PdSeICl (P-1)

The starting structure is a calculated one, made by putting other elements into a structure from the Materials Project or the Crystallography Open Database and relaxing it with the learned potential PET-OMat.

How was it computed?
We optimised the atoms and lattice with plane-wave r2SCAN+rVV10 in VASP, keeping the symmetry. We then ran the hybrid HSE06 (VASP) on the result. For comparison we relaxed it with rev-vdW-DF2 (VASP).

Computing times, on virtual CPUs of a shared Intel Xeon server
Method | k-points | One run
r2SCAN+rVV10 (VASP) | 6×4×3 | 4.1 min on 12 CPUs
rev-vdW-DF2 (VASP) | 6×4×3 | 1.8 min on 4 CPUs
SCAN+rVV10 (VASP) | 6×4×3 | 5.2 min on 2 CPUs
HSE06 (VASP) | 4×2×2 | 4.8 min on 8 CPUs
HSEsol (VASP) | 4×2×2 | 5.2 min on 8 CPUs
One run is the wall time to compute the 8-atom cell from scratch, at fixed geometry with those k-points, plus any analysis of its bands, orbitals and charges, which differs between methods.

Spin-orbit coupling is left out of the properties listed below, though the crystal holds I. The formation energy's elemental references include the I2 molecule.

Where are the atoms?
The crystal is triclinic, P-1 (No. 2), with a = 4.112 Å, b = 6.602 Å, c = 8.606 Å, α = 69.3°, β = 80.2°, γ = 81.3°. Its sites are Cl 2i (0.126, 0.468, 0.679); Se 2i (0.355, 0.001, 0.343); Pd 2i (0.238, 0.251, 0.496); I 2i (0.711, 0.212, 0.074).

What does the calculation predict?
Property | Method and value
Band gap (eV) | r2SCAN+rVV10 gives 0.74, HSE06 gives 1.43, rev-vdW-DF2 gives 0.30
Formation energy (eV/atom) | r2SCAN+rVV10 gives −0.483, rev-vdW-DF2 gives −0.444
Volume per atom (Å³) | r2SCAN+rVV10 gives 26.79, rev-vdW-DF2 gives 25.88
Harmonic-mean electron mass (m_e) | r2SCAN+rVV10 gives 0.584, rev-vdW-DF2 gives 0.440
Harmonic-mean hole mass (m_e) | r2SCAN+rVV10 gives 0.88, rev-vdW-DF2 gives 0.72

In r2SCAN+rVV10 the gap is indirect; the valence edge is mainly I p; the conduction edge is mainly Pd d and Se p. Local-orbital LDA in the program SIESTA has no result, as it relaxes the crystal to another structure.